Mn2Se3 (P21/m)

This crystal was built from Ti2Se3 (P21/m) by replacing Ti by Mn.

The geometry is from r2SCAN (VASP, 500 eV cutoff) under symmetry constraints. Values from PBEsol (VASP) and the machine-learned potential MACE-MPA-0 follow a separate relaxation.

Computing times, on virtual CPUs of a shared AMD EPYC server
Method | k-points | One run
r2SCAN (VASP) | 5×9×4 | 8.7 min on 16 CPUs
PBEsol (VASP) | 5×9×4 | 3.1 min on 8 CPUs
HSE06 (VASP) | 3×5×2 | 50 min on 16 CPUs
MACE-MPA-0 | n/a | under 1 s on 1 CPU
One run is the wall time to compute the 10-atom cell from scratch, at fixed geometry with those k-points, plus any analysis of its bands, orbitals and charges, which differs between methods.

r2SCAN tends to overstate a metal's moments. The formation energy's elemental references include antiferromagnetic fcc Mn. The density of states is a broadened average over interpolated bands, and can be 20% or more from the value at the Fermi level itself. The spins were started parallel, and another order may lie lower.

Property | r2SCAN | PBEsol | MACE-MPA-0
Formation energy (eV/atom) | −0.759 | −0.433 | −0.493
Spin moment per atom (μB) | 1.60 | 1.07 | n/a
Volume per atom (Å³) | 21.33 | 17.67 | 21.09
Bulk modulus (GPa) | n/a | n/a | 36
Density of states at E_F (states/eV per atom) | 0.40 | 0.74 | n/a

It has no band gap in r2SCAN, and the states at the Fermi level are mainly Se p and Mn d.

At 0 K, MACE-MPA-0 finds no imaginary vibration in a supercell of 80 atoms.

The crystal is monoclinic (P21/m). Its primitive cell in fractional coordinates:
a, b, c = 6.473, 3.734, 9.046 Å; α, β, γ = 90°, 102.69°, 90°
Mn 0.1381 0.75 0.1559
Mn 0.8619 0.25 0.8441
Mn 0.2742 0.75 0.5185
Mn 0.7258 0.25 0.4815
Se 0.517 0.75 0.3231
Se 0.483 0.25 0.6769
Se 0.7677 0.75 0.0039
Se 0.2323 0.25 0.9961
Se 0.9583 0.75 0.6544
Se 0.0417 0.25 0.3456